Computed properties of Mg3ZnCd2Te6 (P31m)

Mg3ZnCd2Te6 was built from MgZnTe2 (P3m1; itself made from ZnTe by substitution) by replacing 66.7% of the Zn by Cd in an ordered pattern.

Our DFT code relaxed the cell in r2SCAN, with our DFT code's soft PAW datasets, plane waves to 500 eV, Gaussian smearing of 0.02 eV. That geometry also served for the hybrid HSE06 (VASP). A copy was also relaxed with PBEsol (our DFT code).

Computing times, on virtual CPUs of a shared Intel Xeon (Granite Rapids) server
Method | k-points | One run
r2SCAN (our DFT code) | 3×4×4 | 2.9 min on 1 CPU
r2SCAN (GPAW) | 3×4×4 | not given
PBEsol (our DFT code) | 3×4×4 | 2.2 min on 1 CPU
TPSS (VASP) | 3×4×4 | not given
HSE06 (VASP) | 2×2×2 | not given
One run is the wall time to compute the 12-atom cell from scratch, at fixed geometry with those k-points, plus any analysis of its bands, orbitals and charges, which differs between methods.

Spin-orbit coupling is left out of the properties listed below, though the crystal holds Te.

Property | r2SCAN | HSE06 | PBEsol
Band gap (eV) | 1.85 | 2.16 | 1.30
Formation energy (eV/atom) | −0.807 | n/a | −0.600
Volume per atom (Å³) | 33.36 | n/a | 32.65
Bulk modulus (GPa) | n/a | n/a | 40
Harmonic-mean electron mass (m_e) | 0.144 | n/a | 0.111
Harmonic-mean hole mass (m_e) | 0.34 | n/a | 0.28

In r2SCAN the gap is direct in this ordered cell; the valence edge is mainly Te p; the conduction edge is mainly Cd s and Te s.

At 0 K, PBEsol finds no imaginary vibration at the zone centre. Its r2SCAN energy of mixing from MgZnTe2 and MgCdTe2 in the P3m1 structure is −4 meV/atom.

The crystal is trigonal (P31m). Its primitive cell in extended XYZ format, in Å:
12
Lattice="0 0 7.4424 0 7.8804 0 -6.8246 3.9402 0" pbc="T T T"
Mg -0.036 2.606 7.431
Mg -2.275 6.609 7.431
Mg -4.513 2.606 7.431
Cd -4.55 5.254 3.729
Cd 0 5.254 3.729
Zn -2.275 1.313 3.726
Te -0.114 2.561 2.798
Te -2.275 6.699 2.798
Te -4.436 2.561 2.798
Te -4.55 5.254 6.571
Te 0 5.254 6.571
Te -2.275 1.313 6.386